Relaxed structures: KHgN3O6

In KHgN3O6, every K atom was replaced by Na or Cs. Each began in the structure of KHgN3O6, and the atoms and the lattice relaxed within its symmetry.

KHgN3O6 (R3), relaxed in HSE06 (VASP):
{"group": "R3", "cell": {"a": 7.77, "c": 9.439}, "sites": [["Hg", "3a", 0, 0, 0.4706], ["K", "3a", 0, 0, 0.98], ["N", "9b", 0.1668, 0.3885, 0.3156], ["O", "9b", 0.0017, 0.2399, 0.2911], ["O", "9b", 0.1175, 0.7383, 0.4174]]}

NaHgN3O6 (R3), relaxed in PBEsol (Quantum ESPRESSO):
{"group": "R3", "cell": {"a": 7.323, "c": 10.478}, "sites": [["Hg", "3a", 0, 0, 0.4862], ["N", "9b", 0.1206, 0.3899, 0.3246], ["Na", "3a", 0, 0, 0.8962], ["O", "9b", 0.0844, 0.3534, 0.9752], ["O", "9b", 0.1459, 0.7776, 0.4137]]}

NaHgN3O6 (R3), relaxed in r2SCAN (VASP):
{"group": "R3", "cell": {"a": 7.3, "c": 10.388}, "sites": [["Hg", "3a", 0, 0, 0.4809], ["N", "9b", 0.1238, 0.3917, 0.3241], ["Na", "3a", 0, 0, 0.898], ["O", "9b", 0.0878, 0.36, 0.9749], ["O", "9b", 0.1465, 0.7743, 0.4156]]}

NaHgN3O6 (R3), relaxed in BEEF-vdW (VASP):
{"group": "R3", "cell": {"a": 7.45, "c": 11.154}, "sites": [["Hg", "3a", 0, 0, 0.4874], ["N", "9b", 0.1032, 0.3873, 0.3261], ["Na", "3a", 0, 0, 0.8872], ["O", "9b", 0.0819, 0.3334, 0.9783], ["O", "9b", 0.1624, 0.7983, 0.4116]]}

CsHgN3O6 (R3), relaxed in PBEsol (Quantum ESPRESSO):
{"group": "R3", "cell": {"a": 7.86, "c": 9.533}, "sites": [["Cs", "3a", 0, 0, 0.0064], ["Hg", "3a", 0, 0, 0.4707], ["N", "9b", 0.1763, 0.3902, 0.3132], ["O", "9b", 0.012, 0.2421, 0.2895], ["O", "9b", 0.1095, 0.7259, 0.4126]]}

CsHgN3O6 (R3), relaxed in r2SCAN (VASP):
{"group": "R3", "cell": {"a": 7.869, "c": 9.543}, "sites": [["Cs", "3a", 0, 0, 0.0072], ["Hg", "3a", 0, 0, 0.4682], ["N", "9b", 0.1762, 0.3896, 0.3134], ["O", "9b", 0.0116, 0.2411, 0.2889], ["O", "9b", 0.1077, 0.7281, 0.4135]]}

CsHgN3O6 (R3), relaxed in BEEF-vdW (VASP):
{"group": "R3", "cell": {"a": 8.17, "c": 9.928}, "sites": [["Cs", "3a", 0, 0, 0.0056], ["Hg", "3a", 0, 0, 0.4674], ["N", "9b", 0.176, 0.3861, 0.3147], ["O", "9b", 0.0163, 0.2441, 0.2898], ["O", "9b", 0.1083, 0.7327, 0.4121]]}
